Relaxed structures: Sc3RuPt2

The outermost plane of Pt on both faces of a (10-10) film of Sc3RuPt2 was replaced by Cu, Pd or Ir. The film has 18 atoms in its cell. They relaxed, at the in-plane lattice that an earlier step gave it.

A (10-10) film of Sc3RuPt2, about 12 Å thick ({211} on the underlying cubic axes), relaxed in PBEsol:
18
Lattice="4.5557 0 0 0 5.5903 0 0 0 23.5138" pbc="T T F"
Sc 0 1.871 6.536
Pt 0 4.599 6.749
Sc 2.278 5.507 7.718
Ru 2.278 2.641 7.844
Pt 0 0.942 9.129
Sc 0 3.668 9.148
Sc 2.278 1.864 10.421
Pt 2.278 4.633 10.439
Sc 0 0 11.757
Ru 0 2.795 11.757
Pt 2.278 0.958 13.075
Sc 2.278 3.727 13.093
Sc 0 1.922 14.366
Pt 0 4.648 14.385
Ru 2.278 2.949 15.67
Sc 2.278 0.083 15.796
Pt 0 0.992 16.765
Sc 0 3.72 16.978

A (10-10) film of Sc3RuPt2, about 12 Å thick ({211} on the underlying cubic axes), relaxed in r2SCAN:
18
Lattice="4.5557 0 0 0 5.5903 0 0 0 23.5138" pbc="T T F"
Sc 0 1.86 6.457
Pt 0 4.591 6.671
Sc 2.278 5.504 7.661
Ru 2.278 2.631 7.784
Pt 0 0.938 9.1
Sc 0 3.668 9.099
Sc 2.278 1.859 10.405
Pt 2.278 4.623 10.421
Sc 0 0 11.757
Ru 0 2.795 11.757
Pt 2.278 0.967 13.093
Sc 2.278 3.731 13.109
Sc 0 1.922 14.415
Pt 0 4.652 14.414
Ru 2.278 2.959 15.73
Sc 2.278 0.087 15.853
Pt 0 0.999 16.843
Sc 0 3.731 17.057

A (10-10) film of Sc3RuPt2, about 12 Å thick ({211} on the underlying cubic axes), with Cu for the outermost Pt, relaxed in PBEsol:
18
Lattice="4.5557 0 0 0 5.5903 0 0 0 23.4425" pbc="T T F"
Sc 0 1.951 6.536
Cu 0 4.612 6.733
Sc 2.278 5.528 7.697
Ru 2.278 2.705 7.844
Pt 0 0.89 9.049
Sc 0 3.655 9.123
Sc 2.278 1.861 10.394
Pt 2.278 4.644 10.403
Sc 0 0 11.721
Ru 0 2.795 11.721
Pt 2.278 0.947 13.039
Sc 2.278 3.729 13.049
Sc 0 1.935 14.32
Pt 0 4.701 14.394
Ru 2.278 2.886 15.599
Sc 2.278 0.062 15.746
Cu 0 0.979 16.709
Sc 0 3.639 16.907

A (10-10) film of Sc3RuPt2, about 12 Å thick ({211} on the underlying cubic axes), with Cu for the outermost Pt, relaxed in r2SCAN:
18
Lattice="4.5557 0 0 0 5.5903 0 0 0 23.4425" pbc="T T F"
Sc 0 1.941 6.457
Cu 0 4.6 6.658
Sc 2.278 5.518 7.632
Ru 2.278 2.697 7.782
Pt 0 0.882 9.017
Sc 0 3.65 9.075
Sc 2.278 1.854 10.377
Pt 2.278 4.632 10.385
Sc 0 0 11.721
Ru 0 2.795 11.721
Pt 2.278 0.958 13.057
Sc 2.278 3.736 13.065
Sc 0 1.94 14.368
Pt 0 4.708 14.425
Ru 2.278 2.893 15.66
Sc 2.278 0.072 15.81
Cu 0 0.99 16.784
Sc 0 3.649 16.986

A (10-10) film of Sc3RuPt2, about 12 Å thick ({211} on the underlying cubic axes), with Pd for the outermost Pt, relaxed in PBEsol:
18
Lattice="4.5557 0 0 0 5.5903 0 0 0 23.4425" pbc="T T F"
Sc 0 1.923 6.509
Pd 0 4.631 6.715
Sc 2.278 5.54 7.721
Ru 2.278 2.678 7.799
Pt 0 0.94 9.071
Sc 0 3.671 9.117
Sc 2.278 1.87 10.389
Pt 2.278 4.636 10.405
Sc 0 0 11.721
Ru 0 2.795 11.721
Pt 2.278 0.954 13.037
Sc 2.278 3.721 13.054
Sc 0 1.92 14.326
Pt 0 4.65 14.371
Ru 2.278 2.912 15.643
Sc 2.278 0.05 15.722
Pd 0 0.959 16.727
Sc 0 3.667 16.934

A (10-10) film of Sc3RuPt2, about 12 Å thick ({211} on the underlying cubic axes), with Pd for the outermost Pt, relaxed in r2SCAN:
18
Lattice="4.5557 0 0 0 5.5903 0 0 0 23.4425" pbc="T T F"
Sc 0 1.918 6.431
Pd 0 4.629 6.633
Ru 2.278 2.671 7.736
Sc 2.278 5.537 7.666
Pt 0 0.937 9.039
Sc 0 3.67 9.067
Sc 2.278 1.865 10.374
Pt 2.278 4.627 10.386
Sc 0 0 11.721
Ru 0 2.795 11.721
Pt 2.278 0.963 13.056
Sc 2.278 3.725 13.068
Sc 0 1.92 14.375
Pt 0 4.654 14.403
Ru 2.278 2.919 15.707
Sc 2.278 0.053 15.777
Pd 0 0.961 16.809
Sc 0 3.673 17.011

A (10-10) film of Sc3RuPt2, about 12 Å thick ({211} on the underlying cubic axes), with Ir for the outermost Pt, relaxed in PBEsol:
18
Lattice="4.5557 0 0 0 5.5903 0 0 0 23.4425" pbc="T T F"
Sc 0 1.882 6.508
Ir 0 4.629 6.794
Sc 2.278 5.5 7.687
Ru 2.278 2.668 7.787
Pt 0 0.962 9.098
Sc 0 3.695 9.115
Sc 2.278 1.877 10.373
Pt 2.278 4.642 10.424
Sc 0 0 11.721
Ru 0 2.795 11.721
Pt 2.278 0.948 13.019
Sc 2.278 3.713 13.069
Sc 0 1.895 14.327
Pt 0 4.628 14.344
Ru 2.278 2.923 15.656
Sc 2.278 0.091 15.756
Ir 0 0.961 16.648
Sc 0 3.708 16.935

A (10-10) film of Sc3RuPt2, about 12 Å thick ({211} on the underlying cubic axes), with Ir for the outermost Pt, relaxed in r2SCAN:
18
Lattice="4.5557 0 0 0 5.5903 0 0 0 23.4425" pbc="T T F"
Sc 0 1.85 6.427
Ir 0 4.585 6.706
Sc 2.278 5.476 7.628
Ru 2.278 2.641 7.729
Pt 0 0.946 9.063
Sc 0 3.683 9.064
Sc 2.278 1.866 10.355
Pt 2.278 4.627 10.402
Sc 0 0 11.721
Ru 0 2.795 11.721
Pt 2.278 0.963 13.04
Sc 2.278 3.724 13.087
Sc 0 1.907 14.378
Pt 0 4.644 14.38
Ru 2.278 2.95 15.714
Sc 2.278 0.114 15.814
Ir 0 1.006 16.736
Sc 0 3.74 17.015
